Computed properties of HfIrAl (F-43m)

This crystal was derived from HfIrSn (F-43m) by replacing Sn by Al.

VASP relaxed the cell in r2SCAN, with PBE PAW potentials (Al, Hf_pv, Ir), a 450 eV cutoff, Gaussian smearing of 0.1 eV. A copy was also relaxed with PBEsol (VASP).

Computing times, on virtual CPUs of a shared Intel Xeon server
Method | k-points | One run
r2SCAN (VASP) | 11×11×11 | 65 s on 1 CPU
PBEsol (VASP) | 11×11×11 | 23 s on 1 CPU
LAK (VASP) | 11×11×11 | 1.7 min on 1 CPU
HSE06 (VASP) | 10×10×10 | 3.2 min on 12 CPUs
RPA@r2SCAN (VASP) | n/a | 27 min on 8 CPUs
One run is the wall time to compute the 3-atom cell from scratch, at fixed geometry with those k-points, plus any analysis of its bands, orbitals and charges, which differs between methods. HSE06 (VASP) takes its exact exchange from every second k-point along each axis. The RPA's time for a cell covers about twenty starts of its program, on the primitive cell and several k-meshes, which count as one run.

r2SCAN: This metal's shear constants change too much with the k-mesh or smearing to give. The thermal expansion is from quasi-harmonic theory to first order, for the perfect crystal. Against 85 measured crystals, PBEsol's mean coefficient was typically 8% off in insulators and 12% in metals, mostly too low, and one time in ten a quarter off or more. The phonons were computed in supercells, with k-meshes of their own and a smearing of 0.3 eV. The heat capacity is that of harmonic phonons and any free electrons at the static lattice, with the work of expansion. Against 97 measured crystals, PBEsol's heat capacity was typically 1.5% off, and one time in ten 5% or more.

The crystal is cubic (F-43m). Its primitive cell in JSON:
{"lattice_angstrom": [[0.0, 3.0723, 3.0723], [3.0723, 0.0, 3.0723], [3.0723, 3.0723, 0.0]], "species": ["Al", "Hf", "Ir"], "fractional": [[0.5, 0.5, 0.5], [0.0, 0.0, 0.0], [0.75, 0.75, 0.75]]}

Property | r2SCAN | PBEsol
Formation energy (eV/atom) | −0.800 | −0.666
Volume per atom (Å³) | 19.33 | 19.08
Mean linear thermal expansion coefficient at 300 K (10⁻⁶/K) | n/a | 5.87
Heat capacity at constant pressure at 300 K (J/(K·mol of atoms)) | n/a | 24.7

It has no band gap in r2SCAN. It has none in HSE06 either. VdW-DF2 in the program VASP disagrees on the volume per atom, giving 20.85 Å³.

At 0 K, r2SCAN finds a vibration that is very soft or unstable, though PBEsol finds no imaginary vibration at the zone centre. The RPA's numerical error is about 5 meV per atom in a crystal with a clear gap and 15 in one without, or at times three times that, so it doesn't resolve smaller differences. In RPA@r2SCAN (VASP), at the r2SCAN geometry, this crystal's formation energy from the elements is −0.669 eV/atom.